Relaxed structures: HfSnO4

Films of HfSnO4 with (100) faces were cut to different thicknesses. Each has the bulk's composition, and bare surfaces. Indices refer to the conventional cell of the ordered crystal (Cmmm). On the tetragonal axes of the simpler crystal in which Sn and Hf aren't told apart, (100) is of the type {110}. The in-plane lattice was held at the bulk's, and all atoms relaxed.

The (100) surface of HfSnO4 (Cmmm), 6.7 Å film, relaxed in LDA (VASP):
12
Lattice="6.7726 0 0 0 3.1756 0 0 0 18.9738" pbc="T T F"
O 0 0 6.356
Hf 0 1.588 7.465
O 2.111 1.588 7.69
O 4.661 1.588 7.69
Sn 3.386 0 8.064
O 0 0 8.956
O 3.386 0 10.018
Sn 0 0 10.91
O 1.275 1.588 11.283
O 5.497 1.588 11.283
Hf 3.386 1.588 11.509
O 3.386 0 12.618

The (100) surface of HfSnO4 (Cmmm), 10.1 Å film, relaxed in LDA (VASP):
18
Lattice="6.7726 0 0 0 3.1756 0 0 0 22.3346" pbc="T T F"
O 0 0 6.545
O 2.125 1.588 7.61
O 4.648 1.588 7.61
Hf 0 1.588 7.671
Sn 3.386 0 7.87
O 0 0 9.134
O 3.386 0 9.854
Sn 0 0 11.167
O 1.358 1.588 11.167
Hf 3.386 1.588 11.167
O 5.415 1.588 11.167
O 3.386 0 12.48
O 0 0 13.201
Sn 3.386 0 14.464
Hf 0 1.588 14.664
O 2.125 1.588 14.725
O 4.648 1.588 14.725
O 0 0 15.789

The (100) surface of HfSnO4 (Cmmm), 13.4 Å film, relaxed in LDA (VASP):
24
Lattice="6.7726 0 0 0 3.1756 0 0 0 25.6955" pbc="T T F"
O 0 0 6.429
Hf 0 1.588 7.549
O 2.122 1.588 7.665
O 4.651 1.588 7.665
Sn 3.386 0 7.98
O 0 0 9.017
O 3.386 0 9.956
Sn 0 0 11.015
O 1.336 1.588 11.146
O 5.436 1.588 11.146
Hf 3.386 1.588 11.323
O 3.386 0 12.579
O 0 0 13.116
Hf 0 1.588 14.373
O 2.05 1.588 14.55
O 4.723 1.588 14.55
Sn 3.386 0 14.681
O 0 0 15.739
O 3.386 0 16.678
Sn 0 0 17.715
O 1.264 1.588 18.03
O 5.508 1.588 18.03
Hf 3.386 1.588 18.146
O 3.386 0 19.267
